Crystal record: InGa4AsBi4 (R3m)

InGa4AsBi4 was derived from InGa4AsSb4 (R3m; itself made from InGa4Sb5 by substitution) by replacing Sb by Bi.

Method
Our DFT code relaxed the cell in r2SCAN, with our DFT code's soft PAW datasets, plane waves to 500 eV, Gaussian smearing of 0.1 eV. A copy was also relaxed with PBEsol (our DFT code).

Computing times, on virtual CPUs of a shared AMD EPYC server
Method | k-points | One run
r2SCAN (our DFT code) | 8×8×8 | 2.8 min on 2 CPUs
PBEsol (our DFT code) | 8×8×8 | 3 min on 1 CPU
r2SCAN+D3(BJ) (VASP) | 8×8×8 | not given
OFR2 (VASP) | 8×8×8 | not given
HSE06 (our DFT code) | 8×8×8 | 2.6 min on 16 CPUs
One run is the wall time to compute the 10-atom cell from scratch, at fixed geometry with those k-points, plus any analysis of its bands, orbitals and charges, which differs between methods.

For the thermal conductivity, force constants were fitted to randomly displaced supercells, with k-meshes of their own, for the phonons' Boltzmann equation with three-phonon, four-phonon and isotope scattering. The crystal is perfect, ordered and at its 0 K volume, and conduction and scattering by electrons are left out. With r2SCAN or PBEsol, half of about 90 measured crystals came within a fifth and nine in ten within a factor of 2, not counting the softest and most anharmonic, for which no value is given. Where a gap was too narrow for Born charges, long-range dipole forces are left out, which in tests changed a value by up to about 10%. A random alloy can conduct several times less than an ordered one, and tens of times less if its masses differ widely.

Properties
Formation energy (eV/atom): r2SCAN gives −0.055, PBEsol gives 0.038
Volume per atom (Å³): r2SCAN gives 31.39, PBEsol gives 31.04
Mean lattice thermal conductivity at 300 K (W/(m K)): r2SCAN gives 3.2
Bulk modulus (GPa): PBEsol gives 43

It has no band gap in r2SCAN. It has none in HSE06 either. With a new fit of force constants to other supercells, with denser k-meshes, and a denser mesh of phonons, r2SCAN gives a mean lattice thermal conductivity at 300 K of 3.5 W/(m K).

Stability
At 0 K, r2SCAN finds no imaginary vibration at the zone centre, though PBEsol finds a vibration that is very soft or unstable.

Structure
The crystal is trigonal (R3m). Its primitive cell in POSCAR format:
InGa4AsBi4
1.0
2.2263 3.8561 0
-2.2263 3.8561 0
0 -2.5707 18.2811
Ga As In Bi
4 1 1 4
Direct
0.9976 0.9976 0.9929
0.5972 0.5972 0.7915
0.1968 0.1968 0.5903
0.8065 0.8065 0.4194
0.1518 0.1518 0.4553
0.4011 0.4011 0.2032
0.9476 0.9476 0.8428
0.5472 0.5472 0.6417
0.7562 0.7562 0.2688
0.3481 0.3481 0.0442